Relaxed structures: TiMoS3

Biaxial strain was applied to TiMoS3 in the (001) plane. Positive strain is tensile. Indices refer to the conventional cell of the ordered crystal (P21/m). The atoms and the rest of the lattice relaxed, so that the only stress is the imposed one.

TiMoS3 (P21/m), relaxed in r2SCAN (VASP):
{"group": "P2_1/m", "cell": {"a": 6.137, "b": 3.286, "c": 8.738, "beta": 105.56}, "sites": [["Mo", "2e", 0.1156, 0.75, 0.6237], ["S", "2e", 0.0203, 0.25, 0.8299], ["S", "2e", 0.2757, 0.25, 0.4917], ["S", "2e", 0.4966, 0.25, 0.175], ["Ti", "2e", 0.2615, 0.75, 0.0063]]}

TiMoS3 (P21/m), -0.75% biaxial strain in the (001) plane, relaxed in r2SCAN (VASP):
{"group": "P2_1/m", "cell": {"a": 6.091, "b": 3.261, "c": 8.771, "beta": 105.43}, "sites": [["Mo", "2e", 0.1154, 0.75, 0.624], ["S", "2e", 0.0187, 0.25, 0.829], ["S", "2e", 0.2778, 0.25, 0.492], ["S", "2e", 0.4958, 0.25, 0.1749], ["Ti", "2e", 0.2601, 0.75, 0.0058]]}

TiMoS3 (P21/m), -0.75% biaxial strain in the (001) plane, relaxed in PBEsol (Quantum ESPRESSO):
{"group": "P2_1/m", "cell": {"a": 5.968, "b": 3.193, "c": 8.677, "beta": 105.18}, "sites": [["Mo", "2e", 0.1175, 0.75, 0.6265], ["S", "2e", 0.0141, 0.25, 0.8249], ["S", "2e", 0.2836, 0.25, 0.4901], ["S", "2e", 0.4943, 0.25, 0.178], ["Ti", "2e", 0.2577, 0.75, 0.0046]]}

TiMoS3 (P21/m), -1.5% biaxial strain in the (001) plane, relaxed in r2SCAN (VASP):
{"group": "P2_1/m", "cell": {"a": 6.045, "b": 3.236, "c": 8.805, "beta": 105.28}, "sites": [["Mo", "2e", 0.1154, 0.75, 0.6242], ["S", "2e", 0.0172, 0.25, 0.8281], ["S", "2e", 0.2798, 0.25, 0.4923], ["S", "2e", 0.4951, 0.25, 0.1747], ["Ti", "2e", 0.2589, 0.75, 0.0054]]}

TiMoS3 (P21/m), -1.5% biaxial strain in the (001) plane, relaxed in PBEsol (Quantum ESPRESSO):
{"group": "P2_1/m", "cell": {"a": 5.923, "b": 3.169, "c": 8.711, "beta": 105.05}, "sites": [["Mo", "2e", 0.1175, 0.75, 0.6268], ["S", "2e", 0.0125, 0.25, 0.8241], ["S", "2e", 0.2856, 0.25, 0.4904], ["S", "2e", 0.4935, 0.25, 0.1779], ["Ti", "2e", 0.2566, 0.75, 0.0041]]}

TiMoS3 (P21/m), -2.25% biaxial strain in the (001) plane, relaxed in r2SCAN (VASP):
{"group": "P2_1/m", "cell": {"a": 5.999, "b": 3.212, "c": 8.84, "beta": 105.14}, "sites": [["Mo", "2e", 0.1154, 0.75, 0.6246], ["S", "2e", 0.0157, 0.25, 0.8272], ["S", "2e", 0.2817, 0.25, 0.4926], ["S", "2e", 0.4944, 0.25, 0.1747], ["Ti", "2e", 0.2578, 0.75, 0.0049]]}

TiMoS3 (P21/m), -2.25% biaxial strain in the (001) plane, relaxed in PBEsol (Quantum ESPRESSO):
{"group": "P2_1/m", "cell": {"a": 5.877, "b": 3.144, "c": 8.751, "beta": 104.92}, "sites": [["Mo", "2e", 0.1173, 0.75, 0.6272], ["S", "2e", 0.0109, 0.25, 0.8234], ["S", "2e", 0.2875, 0.25, 0.4909], ["S", "2e", 0.4929, 0.25, 0.1778], ["Ti", "2e", 0.2555, 0.75, 0.0036]]}

TiMoS3 (P21/m), -2.25% biaxial strain in the (001) plane, other dimensions held, relaxed in r2SCAN (VASP):
{"group": "P2_1/m", "cell": {"a": 5.999, "b": 3.212, "c": 8.723, "beta": 105.23}, "sites": [["Mo", "2e", 0.1166, 0.75, 0.6247], ["S", "2e", 0.0159, 0.25, 0.827], ["S", "2e", 0.2817, 0.25, 0.4905], ["S", "2e", 0.494, 0.25, 0.1764], ["Ti", "2e", 0.2584, 0.75, 0.0052]]}

TiMoS3 (P21/m), -2.25% biaxial strain in the (001) plane, other dimensions held, relaxed in PBEsol (Quantum ESPRESSO):
{"group": "P2_1/m", "cell": {"a": 5.878, "b": 3.144, "c": 8.626, "beta": 104.97}, "sites": [["Mo", "2e", 0.1186, 0.75, 0.627], ["S", "2e", 0.0112, 0.25, 0.8233], ["S", "2e", 0.2875, 0.25, 0.4883], ["S", "2e", 0.492, 0.25, 0.1797], ["Ti", "2e", 0.2564, 0.75, 0.0038]]}
